Relaxed structures: Ga3AlN4

One point defect at a time was put into Ga3AlN4: Ga vacancy (site 2 of 3); Al-on-Ga antisite (site 2 of 3); Ga vacancy (site 3 of 3). The perfect cell has 32 atoms. Its lattice was held, and the atoms relaxed.

A neutral Ga vacancy (site 2 of 3) in Ga3AlN4 (R3m), 32-atom cell, spin-polarized, relaxed in HSE06:
{"group": "R3m", "cell": {"a": 6.315, "c": 30.937}, "sites": [["Al", "3a", 0, 0, 0.2504], ["Al", "9b", 0.1667, 0.3335, 0.5833], ["Ga", "3a", 0, 0, 0.5009], ["Ga", "3a", 0, 0, 0.9992], ["Ga", "9b", 0.0079, 0.5039, 0.9988], ["Ga", "9b", 0.1675, 0.3349, 0.8348], ["Ga", "9b", 0.1689, 0.3379, 0.0831], ["N", "3a", 0, 0, 0.1908], ["N", "3a", 0, 0, 0.4379], ["N", "3a", 0, 0, 0.6788], ["N", "3a", 0, 0, 0.936], ["N", "9b", 0.0002, 0.5001, 0.1893], ["N", "9b", 0.0003, 0.5001, 0.9358], ["N", "9b", 0.1668, 0.3335, 0.0204], ["N", "9b", 0.1819, 0.3638, 0.7732]]}

A neutral Ga vacancy (site 2 of 3) in Ga3AlN4 (R3m), 32-atom cell, spin-polarized, relaxed in PBEsol:
{"group": "R3m", "cell": {"a": 6.319, "c": 30.955}, "sites": [["Al", "3a", 0, 0, 0.2506], ["Al", "9b", 0.1667, 0.3335, 0.5835], ["Ga", "3a", 0, 0, 0.5007], ["Ga", "3a", 0, 0, 0.9992], ["Ga", "9b", 0.0039, 0.502, 0.9993], ["Ga", "9b", 0.1668, 0.3335, 0.8345], ["Ga", "9b", 0.1687, 0.3374, 0.0829], ["N", "3a", 0, 0, 0.1904], ["N", "3a", 0, 0, 0.4379], ["N", "3a", 0, 0, 0.6799], ["N", "3a", 0, 0, 0.936], ["N", "9b", 0.0003, 0.5001, 0.1892], ["N", "9b", 0.0004, 0.5002, 0.9357], ["N", "9b", 0.1668, 0.3337, 0.0203], ["N", "9b", 0.1811, 0.3623, 0.773]]}

A neutral Ga vacancy (site 2 of 3) in Ga3AlN4 (R3m), 32-atom cell, spin-polarized, relaxed in r2SCAN:
{"group": "R3m", "cell": {"a": 6.316, "c": 30.947}, "sites": [["Al", "3a", 0, 0, 0.7496], ["Al", "9b", 0.0002, 0.5001, 0.7499], ["Ga", "3a", 0, 0, 0.0008], ["Ga", "3a", 0, 0, 0.4992], ["Ga", "9b", 0.0007, 0.5004, 0.4987], ["Ga", "9b", 0.0044, 0.5022, 0.2503], ["Ga", "9b", 0.1699, 0.3398, 0.3343], ["N", "3a", 0, 0, 0.064], ["N", "3a", 0, 0, 0.3207], ["N", "3a", 0, 0, 0.5621], ["N", "3a", 0, 0, 0.8094], ["N", "9b", 0.0002, 0.5001, 0.3129], ["N", "9b", 0.0291, 0.5145, 0.5603], ["N", "9b", 0.1668, 0.3336, 0.144], ["N", "9b", 0.1668, 0.3336, 0.3975]]}

A neutral Al-on-Ga antisite (site 2 of 3) in Ga3AlN4 (R3m), 32-atom cell, relaxed in HSE06:
{"group": "R3m", "cell": {"a": 6.315, "c": 30.937}, "sites": [["Al", "3a", 0, 0, 0.25], ["Al", "3a", 0, 0, 0.7501], ["Al", "9b", 0.1667, 0.3334, 0.5833], ["Ga", "3a", 0, 0, 0.5009], ["Ga", "3a", 0, 0, 0.999], ["Ga", "9b", 0.0002, 0.5001, 0.7501], ["Ga", "9b", 0.0008, 0.5004, 0.5005], ["Ga", "9b", 0.1672, 0.3344, 0.3327], ["N", "3a", 0, 0, 0.1888], ["N", "3a", 0, 0, 0.438], ["N", "3a", 0, 0, 0.6888], ["N", "3a", 0, 0, 0.9357], ["N", "9b", 0.0001, 0.5001, 0.6871], ["N", "9b", 0.0071, 0.5036, 0.4374], ["N", "9b", 0.1667, 0.3334, 0.5224], ["N", "9b", 0.1668, 0.3337, 0.2693]]}

A neutral Al-on-Ga antisite (site 2 of 3) in Ga3AlN4 (R3m), 32-atom cell, relaxed in PBEsol:
{"group": "R3m", "cell": {"a": 6.319, "c": 30.955}, "sites": [["Al", "3a", 0, 0, 0.2501], ["Al", "3a", 0, 0, 0.7501], ["Al", "9b", 0.1667, 0.3334, 0.5834], ["Ga", "3a", 0, 0, 0.5008], ["Ga", "3a", 0, 0, 0.9991], ["Ga", "9b", 0.0004, 0.5002, 0.7501], ["Ga", "9b", 0.0007, 0.5003, 0.5005], ["Ga", "9b", 0.1672, 0.3344, 0.3327], ["N", "3a", 0, 0, 0.1887], ["N", "3a", 0, 0, 0.438], ["N", "3a", 0, 0, 0.6887], ["N", "3a", 0, 0, 0.9358], ["N", "9b", 0.0001, 0.5001, 0.6872], ["N", "9b", 0.0068, 0.5034, 0.4374], ["N", "9b", 0.1667, 0.3334, 0.5224], ["N", "9b", 0.1668, 0.3336, 0.2693]]}

A neutral Al-on-Ga antisite (site 2 of 3) in Ga3AlN4 (R3m), 32-atom cell, relaxed in r2SCAN:
{"group": "R3m", "cell": {"a": 6.316, "c": 30.947}, "sites": [["Al", "3a", 0, 0, 0.2499], ["Al", "3a", 0, 0, 0.75], ["Al", "9b", 0, 0.5, 0.7499], ["Ga", "3a", 0, 0, 0.0009], ["Ga", "3a", 0, 0, 0.4991], ["Ga", "9b", 0.0011, 0.5006, 0.0006], ["Ga", "9b", 0.1669, 0.3337, 0.5832], ["Ga", "9b", 0.167, 0.3341, 0.8328], ["N", "3a", 0, 0, 0.0643], ["N", "3a", 0, 0, 0.3112], ["N", "3a", 0, 0, 0.562], ["N", "3a", 0, 0, 0.8112], ["N", "9b", 0.0001, 0.5, 0.8109], ["N", "9b", 0.0003, 0.5002, 0.0641], ["N", "9b", 0.1667, 0.3335, 0.6462], ["N", "9b", 0.1703, 0.3406, 0.896]]}

A neutral Ga vacancy (site 3 of 3) in Ga3AlN4 (R3m), 32-atom cell, spin-polarized, relaxed in HSE06:
{"group": "R3m", "cell": {"a": 6.315, "c": 30.937}, "sites": [["Al", "3a", 0, 0, 0.7498], ["Al", "9b", 0.1677, 0.3353, 0.0841], ["Ga", "3a", 0, 0, 0.2501], ["Ga", "3a", 0, 0, 0.4996], ["Ga", "9b", 0, 0.5, 0.4991], ["Ga", "9b", 0.0075, 0.5037, 0.2499], ["Ga", "9b", 0.1688, 0.3376, 0.3337], ["N", "3a", 0, 0, 0.1873], ["N", "3a", 0, 0, 0.4379], ["N", "3a", 0, 0, 0.6889], ["N", "3a", 0, 0, 0.9298], ["N", "9b", 0.0003, 0.5001, 0.4359], ["N", "9b", 0.1667, 0.3335, 0.2711], ["N", "9b", 0.1668, 0.3336, 0.5206], ["N", "9b", 0.1824, 0.3648, 0.0242]]}

A neutral Ga vacancy (site 3 of 3) in Ga3AlN4 (R3m), 32-atom cell, spin-polarized, relaxed in PBEsol:
{"group": "R3m", "cell": {"a": 6.319, "c": 30.955}, "sites": [["Al", "3a", 0, 0, 0.7498], ["Al", "9b", 0.1669, 0.3339, 0.084], ["Ga", "3a", 0, 0, 0.2501], ["Ga", "3a", 0, 0, 0.4998], ["Ga", "9b", 0, 0.5, 0.4992], ["Ga", "9b", 0.0035, 0.5017, 0.2503], ["Ga", "9b", 0.1685, 0.337, 0.3335], ["N", "3a", 0, 0, 0.1872], ["N", "3a", 0, 0, 0.4376], ["N", "3a", 0, 0, 0.6888], ["N", "3a", 0, 0, 0.9308], ["N", "9b", 0.0004, 0.5002, 0.436], ["N", "9b", 0.1668, 0.3335, 0.5205], ["N", "9b", 0.1668, 0.3336, 0.2709], ["N", "9b", 0.1817, 0.3634, 0.024]]}

A neutral Ga vacancy (site 3 of 3) in Ga3AlN4 (R3m), 32-atom cell, spin-polarized, relaxed in r2SCAN:
{"group": "R3m", "cell": {"a": 6.316, "c": 30.947}, "sites": [["Al", "3a", 0, 0, 0.2501], ["Al", "9b", 0.0011, 0.5005, 0.2492], ["Ga", "3a", 0, 0, 0.5004], ["Ga", "3a", 0, 0, 0.7499], ["Ga", "9b", 0.0041, 0.502, 0.9997], ["Ga", "9b", 0.1667, 0.3334, 0.8342], ["Ga", "9b", 0.1697, 0.3393, 0.0833], ["N", "3a", 0, 0, 0.0698], ["N", "3a", 0, 0, 0.3111], ["N", "3a", 0, 0, 0.5624], ["N", "3a", 0, 0, 0.8128], ["N", "9b", 0.0002, 0.5001, 0.0623], ["N", "9b", 0.0002, 0.5001, 0.8128], ["N", "9b", 0.0303, 0.5151, 0.3093], ["N", "9b", 0.1668, 0.3337, 0.8974]]}
